Relaxed structures: HfZrSi2

The outermost plane of Zr on both faces of a (100) film of HfZrSi2 was replaced by Sc, Ti or Ta. The film has 16 atoms in its cell. They relaxed, at the in-plane lattice that an earlier step gave it.

A (100) film of HfZrSi2, about 11 Å thick (on the ordered crystal's own axes), relaxed in PBE (GPAW):
16
Lattice="3.8008 0 0 0 6.9596 0 0 0 22.2344" pbc="T T F"
Si 2.851 0.226 6.568
Zr 0.95 2.049 6.629
Si 2.851 3.775 7.591
Hf 0.95 5.779 7.849
Hf 2.851 1.263 9.164
Si 0.95 3.194 9.208
Zr 2.851 4.738 10.4
Si 0.95 6.691 10.386
Si 2.851 0.317 11.849
Zr 0.95 2.27 11.835
Si 2.851 3.814 13.026
Hf 0.95 5.745 13.07
Hf 2.851 1.229 14.386
Si 0.95 3.233 14.643
Zr 2.851 4.96 15.606
Si 0.95 6.783 15.666

A (100) film of HfZrSi2, about 11 Å thick (on the ordered crystal's own axes), with Sc for the outermost Zr, relaxed in PBE (GPAW):
16
Lattice="3.8008 0 0 0 6.9596 0 0 0 22.0971" pbc="T T F"
Si 2.851 0.258 6.494
Sc 0.95 2.075 6.497
Si 2.851 3.773 7.586
Hf 0.95 5.802 7.756
Hf 2.851 1.258 9.088
Si 0.95 3.204 9.1
Si 0.95 6.688 10.304
Zr 2.851 4.725 10.356
Zr 0.95 2.284 11.741
Si 2.851 0.321 11.794
Si 2.851 3.804 12.997
Hf 0.95 5.75 13.009
Hf 2.851 1.206 14.341
Si 0.95 3.236 14.511
Sc 2.851 4.933 15.6
Si 0.95 6.751 15.603

A (100) film of HfZrSi2, about 11 Å thick (on the ordered crystal's own axes), with Ti for the outermost Zr, relaxed in PBE (GPAW):
16
Lattice="3.8008 0 0 0 6.9596 0 0 0 22.0971" pbc="T T F"
Si 2.851 0.34 6.535
Ti 0.95 2.02 6.729
Si 2.851 3.731 7.505
Hf 0.95 5.798 7.75
Hf 2.851 1.278 9.123
Si 0.95 3.208 9.134
Zr 2.851 4.741 10.326
Si 0.95 6.691 10.306
Si 2.851 0.318 11.791
Zr 0.95 2.267 11.772
Si 2.851 3.8 12.963
Hf 0.95 5.73 12.974
Hf 2.851 1.21 14.348
Si 0.95 3.278 14.592
Ti 2.851 4.988 15.368
Si 0.95 6.668 15.562

A (100) film of HfZrSi2, about 11 Å thick (on the ordered crystal's own axes), with Ta for the outermost Zr, relaxed in PBE (GPAW):
16
Lattice="3.8008 0 0 0 6.9596 0 0 0 22.0971" pbc="T T F"
Si 2.851 0.326 6.501
Ta 0.95 2.04 6.784
Si 2.851 3.797 7.418
Hf 0.95 5.815 7.741
Hf 2.851 1.298 9.119
Si 0.95 3.227 9.149
Zr 2.851 4.742 10.328
Si 0.95 6.695 10.304
Si 2.851 0.313 11.793
Zr 0.95 2.266 11.769
Si 2.851 3.781 12.948
Hf 0.95 5.71 12.978
Hf 2.851 1.193 14.356
Si 0.95 3.211 14.679
Ta 2.851 4.969 15.313
Si 0.95 6.682 15.596
